Relaxed structures: LaRh2GaGe

In LaRh2GaGe, every Rh atom was replaced by Cu or Pt. Each began in the structure of LaRh2GaGe, and the atoms and the lattice relaxed within its symmetry.

LaRh2GaGe (I4mm), relaxed in LDA (VASP):
{"group": "I4mm", "cell": {"a": 4.177, "c": 10.275}, "sites": [["Ga", "2a", 0, 0, 0.6279], ["Ge", "2a", 0, 0, 0.3719], ["La", "2a", 0, 0, 0.9998], ["Rh", "4b", 0, 0.5, 0.2523]]}

LaRh2GaGe (I4mm), relaxed in OFR2 (VASP):
{"group": "I4mm", "cell": {"a": 4.213, "c": 10.35}, "sites": [["Ga", "2a", 0, 0, 0.6286], ["Ge", "2a", 0, 0, 0.3714], ["La", "2a", 0, 0, 0.9993], ["Rh", "4b", 0, 0.5, 0.2525]]}

LaRh2GaGe (I4mm), relaxed in r2SCAN+SOC (our DFT code):
{"group": "I4mm", "cell": {"a": 4.243, "c": 10.432}, "sites": [["Ga", "2a", 0, 0, 0.6303], ["Ge", "2a", 0, 0, 0.3695], ["La", "2a", 0, 0, 0.9992], ["Rh", "4b", 0, 0.5, 0.2527]]}

LaCu2GaGe (I4mm), relaxed in LDA (VASP):
{"group": "I4mm", "cell": {"a": 4.177, "c": 9.908}, "sites": [["Cu", "4b", 0, 0.5, 0.251], ["Ga", "2a", 0, 0, 0.6285], ["Ge", "2a", 0, 0, 0.3746], ["La", "2a", 0, 0, 0.9991]]}

LaCu2GaGe (I4mm), relaxed in OFR2 (VASP):
{"group": "I4mm", "cell": {"a": 4.209, "c": 10.024}, "sites": [["Cu", "4b", 0, 0.5, 0.251], ["Ga", "2a", 0, 0, 0.6278], ["Ge", "2a", 0, 0, 0.3752], ["La", "2a", 0, 0, 0.9992]]}

LaPt2GaGe (I4mm), unstable to distortion according to a learned potential, relaxed in PBEsol (our DFT code):
{"group": "I4mm", "cell": {"a": 4.328, "c": 10.219}, "sites": [["Ga", "2a", 0, 0, 0.6255], ["Ge", "2a", 0, 0, 0.3755], ["La", "2a", 0, 0, 0.9998], ["Pt", "4b", 0, 0.5, 0.2517]]}

LaPt2GaGe (I4mm), unstable to distortion according to a learned potential, relaxed in LDA (VASP):
{"group": "I4mm", "cell": {"a": 4.303, "c": 10.155}, "sites": [["Ga", "2a", 0, 0, 0.6255], ["Ge", "2a", 0, 0, 0.3763], ["La", "2a", 0, 0, 0.0001], ["Pt", "4b", 0, 0.5, 0.2512]]}

LaPt2GaGe (I4mm), unstable to distortion according to a learned potential, relaxed in OFR2 (VASP):
{"group": "I4mm", "cell": {"a": 4.35, "c": 10.15}, "sites": [["Ga", "2a", 0, 0, 0.6266], ["Ge", "2a", 0, 0, 0.375], ["La", "2a", 0, 0, 0.9998], ["Pt", "4b", 0, 0.5, 0.2514]]}

LaPt2GaGe (I4mm), unstable to distortion according to a learned potential, relaxed in r2SCAN+SOC (our DFT code):
{"group": "I4mm", "cell": {"a": 4.382, "c": 10.199}, "sites": [["Ga", "2a", 0, 0, 0.6278], ["Ge", "2a", 0, 0, 0.3735], ["La", "2a", 0, 0, 0.9999], ["Pt", "4b", 0, 0.5, 0.2516]]}

LaPt2GaGe (I4mm), unstable to distortion according to a learned potential, relaxed in HSE06 (our DFT code):
{"group": "I4mm", "cell": {"a": 4.421, "c": 10.065}, "sites": [["Ga", "2a", 0, 0, 0.6291], ["Ge", "2a", 0, 0, 0.3702], ["La", "2a", 0, 0, 0.9999], ["Pt", "4b", 0, 0.5, 0.2525]]}

LaCu2GaGe (I4mm), held on the lattice of LaRh2GaGe, relaxed in r2SCAN (our DFT code):
{"group": "I4mm", "cell": {"a": 4.244, "c": 10.425}, "sites": [["Cu", "4b", 0, 0.5, 0.2514], ["Ga", "2a", 0, 0, 0.6283], ["Ge", "2a", 0, 0, 0.3748], ["La", "2a", 0, 0, 0.9985]]}

LaCu2GaGe (I4mm), held on the lattice of LaRh2GaGe, relaxed in PBEsol (our DFT code):
{"group": "I4mm", "cell": {"a": 4.203, "c": 10.353}, "sites": [["Cu", "4b", 0, 0.5, 0.2517], ["Ga", "2a", 0, 0, 0.6276], ["Ge", "2a", 0, 0, 0.3753], ["La", "2a", 0, 0, 0.998]]}

LaCu2GaGe (I4mm), held on the lattice of LaRh2GaGe, relaxed in LDA (VASP):
{"group": "I4mm", "cell": {"a": 4.177, "c": 10.275}, "sites": [["Cu", "4b", 0, 0.5, 0.2513], ["Ga", "2a", 0, 0, 0.6284], ["Ge", "2a", 0, 0, 0.3751], ["La", "2a", 0, 0, 0.9983]]}

LaCu2GaGe (I4mm), held on the lattice of LaRh2GaGe, relaxed in OFR2 (VASP):
{"group": "I4mm", "cell": {"a": 4.214, "c": 10.35}, "sites": [["Cu", "4b", 0, 0.5, 0.2512], ["Ga", "2a", 0, 0, 0.6277], ["Ge", "2a", 0, 0, 0.3756], ["La", "2a", 0, 0, 0.9986]]}

LaCu2GaGe (I4mm), held on the lattice of LaRh2GaGe, relaxed in r2SCAN+SOC (our DFT code):
{"group": "I4mm", "cell": {"a": 4.243, "c": 10.432}, "sites": [["Cu", "4b", 0, 0.5, 0.2514], ["Ga", "2a", 0, 0, 0.6282], ["Ge", "2a", 0, 0, 0.3748], ["La", "2a", 0, 0, 0.9985]]}

LaCu2GaGe (I4mm), held on the lattice of LaRh2GaGe, relaxed in HSE06 (our DFT code):
{"group": "I4mm", "cell": {"a": 4.235, "c": 10.403}, "sites": [["Cu", "4b", 0, 0.5, 0.2522], ["Ga", "2a", 0, 0, 0.6252], ["Ge", "2a", 0, 0, 0.3773], ["La", "2a", 0, 0, 0.9974]]}
